TaSn2S4Se2 (P3m1)

This crystal was derived from VSn2S4Se2 (P3m1; itself made from SnS2 by substitution) by replacing V by Ta.

Structure relaxed by PBE+D3(BJ) in our DFT code.

Computing times, on virtual CPUs of a shared Intel Xeon (Granite Rapids) server
Method | k-points | One run
PBE+D3(BJ) (our DFT code) | 11×11×2 | 87 s on 1 CPU
r2SCAN+rVV10 (VASP) | 11×11×2 | not given
One run is the wall time to compute the 9-atom cell from scratch, at fixed geometry with those k-points, plus any analysis of its bands, orbitals and charges, which differs between methods.

The density of states is a broadened average over interpolated bands, and can be 20% or more from the value at the Fermi level itself. The formation energy's elemental references include the S8 molecule.

Formation energy (eV/atom): PBE+D3(BJ) gives −0.617
Volume per atom (Å³): PBE+D3(BJ) gives 22.10
Density of states at E_F (states/eV per atom): PBE+D3(BJ) gives 0.26

It has no band gap in PBE+D3(BJ), and the states at the Fermi level are mainly Ta d.

The crystal is trigonal (P3m1). Its primitive cell in fractional coordinates:
a, b, c = 3.606, 3.606, 17.663 Å; α, β, γ = 90°, 90°, 120°
S 0.6667 0.3333 0.2524
S 0.3333 0.6667 0.4227
S 0.3333 0.6667 0.7515
S 0.6667 0.3333 0.906
Ta 0 0 0.6723
Se 0.3333 0.6667 0.0855
Se 0.6667 0.3333 0.581
Sn 0 0 0.9913
Sn 0 0 0.3374